Relaxed structures: NaLaAg2Zn2

Films of NaLaAg2Zn2 with (010) faces were cut to different thicknesses. Each has the bulk's composition, and bare surfaces. Indices refer to the conventional cell of the ordered crystal (Cm). The in-plane lattice was held at the bulk's, and all atoms relaxed.

The (010) surface of NaLaAg2Zn2 (Cm), 4.7 Å film, relaxed in PBEsol (VASP):
12
Lattice="7.5664 0.0052 0 -0.1108 7.2428 0 0 0 15.3329" pbc="T T F"
Na 4.224 1.818 6.205
Ag 1.167 3.086 6.302
Zn 1.182 0.436 6.41
Ag 6.241 4.175 6.586
Zn 6.267 6.762 6.682
La 3.285 5.467 6.808
La 7.124 1.848 8.524
Ag 2.514 0.551 8.747
Zn 2.539 3.138 8.651
Zn 4.91 4.06 8.923
Ag 4.895 6.71 9.031
Na 0.386 5.437 9.128

The (010) surface of NaLaAg2Zn2 (Cm), 7.0 Å film, relaxed in PBEsol (VASP):
18
Lattice="7.5664 0.0052 0 -0.1108 7.2428 0 0 0 17.6659" pbc="T T F"
Na 4.204 1.795 6.425
Ag 1.158 3.087 6.521
Zn 6.329 6.742 6.545
Zn 1.215 0.491 6.56
Ag 6.214 4.155 6.611
La 3.26 5.419 6.743
Ag 2.587 0.524 8.833
La 7.101 1.883 8.833
Zn 2.472 3.229 8.833
Zn 4.852 4.012 8.833
Na 0.311 5.445 8.833
Ag 5.015 6.762 8.833
La 3.26 5.419 10.923
Zn 1.215 0.491 11.106
Ag 1.158 3.087 11.145
Ag 6.214 4.155 11.055
Zn 6.329 6.742 11.121
Na 4.204 1.795 11.241

The (010) surface of NaLaAg2Zn2 (Cm), 9.3 Å film, relaxed in PBEsol (VASP):
24
Lattice="7.5664 0.0052 0 -0.1108 7.2428 0 0 0 19.9988" pbc="T T F"
Zn 1.22 0.469 6.532
Na 4.194 1.793 6.471
Ag 1.187 3.076 6.511
Ag 6.243 4.15 6.619
Zn 6.321 6.752 6.59
La 3.29 5.421 6.715
Ag 2.504 0.466 8.846
La 7.102 1.856 8.848
Zn 2.502 3.235 8.798
Zn 4.891 4.075 8.883
Na 0.296 5.425 8.911
Ag 4.983 6.768 8.888
Zn 1.164 0.451 11.116
Na 4.135 1.806 11.088
Ag 1.255 3.144 11.111
Ag 6.232 4.09 11.153
La 3.264 5.475 11.151
Zn 6.229 6.859 11.201
La 7.129 1.802 13.284
Ag 2.515 0.526 13.38
Zn 2.593 3.128 13.409
Zn 4.947 4.093 13.466
Na 0.355 5.412 13.528
Ag 4.915 6.7 13.488
